Crystal record: CoVCrC2 (Pnnm)

The starting structure is that of V2IrB2 (Pnnm), with Ir replaced by Co, the V on one of its sites replaced by Cr, and B replaced by C.

Method
VASP relaxed the atoms and the lattice in PBE, with PBE PAW potentials (C, V_pv, Cr_pv, Co), a 520 eV cutoff, Gaussian smearing of 0.1 eV and 4×3×9 k-points along the computed cell's own vectors. The spins are collinear and spin–orbit coupling is left out, so no moment has an orbital part. An atom's moment is the part within a sphere round it, so the atoms' moments needn't add up to the cell's.

Computing times, on virtual CPUs of a shared Intel Xeon server
Method | k-points | Work | Runs | Total CPU time
PBE (VASP) | 4×3×9 | 1 cell of 20 atoms, relaxed | 6 | 3 h
A total includes any relaxation, mostly from another method's geometry, and further runs for band edges, spin states, other properties or references, whose cells and meshes can differ.

A machine-learned potential finds that the relaxed structure, once disturbed, distorts and gains about 8 meV per atom or more. The PBE formation energy is against the pure elements, each relaxed by the same method, and has no fitted corrections. In a test on known compounds, such values lay typically 0.05 eV per atom from measured enthalpies, and over 0.18 in one case of ten.

Structure
The crystal is orthorhombic (Pnnm). Its 20-atom cell in fractional coordinates:
a, b, c = 6.831, 8.626, 2.96 Å; α, β, γ = 90°, 90°, 90°
C 0.1552 0.4439 0.5
C 0.8448 0.5561 0.5
C 0.3448 0.9439 0
C 0.6552 0.0561 0
C 0.1433 0.2614 0.5
C 0.8567 0.7386 0.5
C 0.3567 0.7614 0
C 0.6433 0.2386 0
V 0.8452 0.1381 0.5
V 0.1548 0.8619 0.5
V 0.6548 0.6381 0
V 0.3452 0.3619 0
Cr 0.5392 0.8656 0.5
Cr 0.4608 0.1344 0.5
Cr 0.9608 0.3656 0
Cr 0.0392 0.6344 0
Co 0.6447 0.3916 0.5
Co 0.3553 0.6084 0.5
Co 0.8553 0.8916 0
Co 0.1447 0.1084 0

Spin moments in μB, in the same order of atoms:
PBE: 0.00 0.00 0.00 0.00 0.00 0.00 0.00 0.00 0.00 0.00 0.00 0.00 0.00 0.00 0.00 0.00 0.00 0.00 0.00 0.00

Results
Property | Method and value
Net spin moment of the 20-atom cell | PBE gives 0.00 μB
Formation energy | PBE gives 0.087 eV/atom
Volume | PBE gives 8.72 Å³ per atom

In PBE the state given has no atom with a moment of 0.1 μB or more, and no gap or one of under 0.1 eV. Its spins started with sizes of 2.5 μB on V, 3 μB on Cr and 2.5 μB on Co. The crystal was first relaxed from a start with parallel spins, and two other patterns of signs were then tried at that geometry. Both ended with much the same moments as the first. An order that wasn't tried may lie lower. The relaxation kept the symmetry of the atoms and their starting spins. Any distortions of under 0.02 Å were then averaged out.

As the formation energy is positive, the crystal is unstable against its elements in this method.